Relaxed structures: Sr2LuInTe4

The Sr and In atoms of Sr2LuInTe4 were arranged in different patterns on the sites that they share. All patterns used one cell of 16 atoms with 6 of these sites, and the atoms and the lattice relaxed.

Sr2LuInTe4 (P2/m), P2/m order with 46% unlike pairs, relaxed in r2SCAN (VASP):
{"group": "P2/m", "cell": {"a": 7.822, "b": 4.595, "c": 8.204, "beta": 108.61}, "sites": [["In", "1g", 0.5, 0, 0.5], ["Lu", "1e", 0.5, 0.5, 0], ["Sr", "1a", 0, 0, 0], ["Sr", "1f", 0, 0.5, 0.5], ["Te", "2m", 0.2726, 0, 0.7714], ["Te", "2n", 0.2636, 0.5, 0.2329]]}

Sr2LuInTe4 (P2/m), P2/m order with 46% unlike pairs, relaxed in PBEsol (GPAW):
{"group": "P2/m", "cell": {"a": 7.673, "b": 4.507, "c": 8.095, "beta": 108.63}, "sites": [["In", "1g", 0.5, 0, 0.5], ["Lu", "1e", 0.5, 0.5, 0], ["Sr", "1a", 0, 0, 0], ["Sr", "1f", 0, 0.5, 0.5], ["Te", "2m", 0.2745, 0, 0.7702], ["Te", "2n", 0.2663, 0.5, 0.2363]]}

Sr2LuInTe4 (Cmmm), P2/m order with 62% unlike pairs, relaxed in r2SCAN (VASP):
{"group": "Cmmm", "cell": {"a": 9.518, "b": 13.192, "c": 4.556}, "sites": [["In", "2d", 0, 0, 0.5], ["Lu", "2c", 0, 0.5, 0.5], ["Sr", "4e", 0.25, 0.25, 0], ["Te", "4g", 0.2212, 0.5, 0], ["Te", "4j", 0, 0.266, 0.5]]}

Sr2LuInTe4 (Cmmm), P2/m order with 62% unlike pairs, relaxed in PBEsol (GPAW):
{"group": "Cmmm", "cell": {"a": 9.37, "b": 12.979, "c": 4.477}, "sites": [["In", "2d", 0, 0, 0.5], ["Lu", "2c", 0, 0.5, 0.5], ["Sr", "4e", 0.25, 0.25, 0], ["Te", "4g", 0.2233, 0.5, 0], ["Te", "4j", 0, 0.2652, 0.5]]}

Sr2LuInTe4 (Imma), C2/m order with 62% unlike pairs, relaxed in PBEsol (GPAW):
{"group": "Imma", "cell": {"a": 8.994, "b": 12.788, "c": 9.142}, "sites": [["In", "4b", 0, 0, 0.5], ["Lu", "4d", 0.25, 0.25, 0.75], ["Sr", "4a", 0, 0, 0], ["Sr", "4c", 0.25, 0.25, 0.25], ["Te", "4e", 0, 0.25, 0.5235], ["Te", "4e", 0, 0.25, 0.9809], ["Te", "8g", 0.25, 0.0134, 0.75]]}

Sr2LuInTe4 (Imma), C2/m order with 46% unlike pairs, relaxed in r2SCAN (VASP):
{"group": "Imma", "cell": {"a": 9.23, "b": 9.316, "c": 13.012}, "sites": [["In", "4b", 0, 0, 0.5], ["Lu", "4d", 0.25, 0.25, 0.75], ["Sr", "4a", 0, 0, 0], ["Sr", "4c", 0.25, 0.25, 0.25], ["Te", "8h", 0, 0.0216, 0.7488], ["Te", "8i", 0.2483, 0.25, 0.9852]]}

Sr2LuInTe4 (Imma), C2/m order with 46% unlike pairs, relaxed in PBEsol (GPAW):
{"group": "Imma", "cell": {"a": 9.078, "b": 9.139, "c": 12.809}, "sites": [["In", "4b", 0, 0, 0.5], ["Lu", "4c", 0.25, 0.25, 0.25], ["Sr", "4a", 0, 0, 0], ["Sr", "4d", 0.25, 0.25, 0.75], ["Te", "8h", 0, 0.0219, 0.2527], ["Te", "8i", 0.2487, 0.25, 0.4854]]}
